Relaxed structures: Sr2RuNbO6

In Sr2RuNbO6, every Sr atom was replaced by Ca or Ba. Each began in the structure of Sr2RuNbO6, and the atoms and the lattice relaxed within its symmetry.

Sr2RuNbO6 (I4/m), spin-polarized, relaxed in revPBE (SIESTA):
{"group": "I4/m", "cell": {"a": 5.68, "c": 8.084}, "sites": [["Nb", "2a", 0, 0, 0], ["O", "4e", 0, 0, 0.2477], ["O", "8h", 0.2199, 0.7246, 0], ["Ru", "2b", 0, 0, 0.5], ["Sr", "4d", 0, 0.5, 0.25]]}

Ca2RuNbO6 (I4/m), spin-polarized, unstable to distortion according to a learned potential, relaxed in revPBE (SIESTA):
{"group": "I4/m", "cell": {"a": 5.543, "c": 8.03}, "sites": [["Ca", "4d", 0, 0.5, 0.25], ["Nb", "2a", 0, 0, 0], ["O", "4e", 0, 0, 0.2475], ["O", "8h", 0.1856, 0.6901, 0], ["Ru", "2b", 0, 0, 0.5]]}

Ba2RuNbO6 (started in Fm-3m), spin-polarized, relaxed in revPBE (SIESTA):
{"group": "I4/mmm", "cell": {"a": 5.802, "c": 8.203}, "sites": [["Ba", "4d", 0, 0.5, 0.25], ["Nb", "2a", 0, 0, 0], ["O", "4e", 0, 0, 0.2467], ["O", "8h", 0.2467, 0.2467, 0], ["Ru", "2b", 0, 0, 0.5]]}

Ca2RuNbO6 (I4/m), held on the lattice of Sr2RuNbO6, spin-polarized, relaxed in revPBE (SIESTA):
{"group": "I4/m", "cell": {"a": 5.68, "c": 8.084}, "sites": [["Ca", "4d", 0, 0.5, 0.25], ["Nb", "2a", 0, 0, 0], ["O", "4e", 0, 0, 0.2471], ["O", "8h", 0.1898, 0.6963, 0], ["Ru", "2b", 0, 0, 0.5]]}
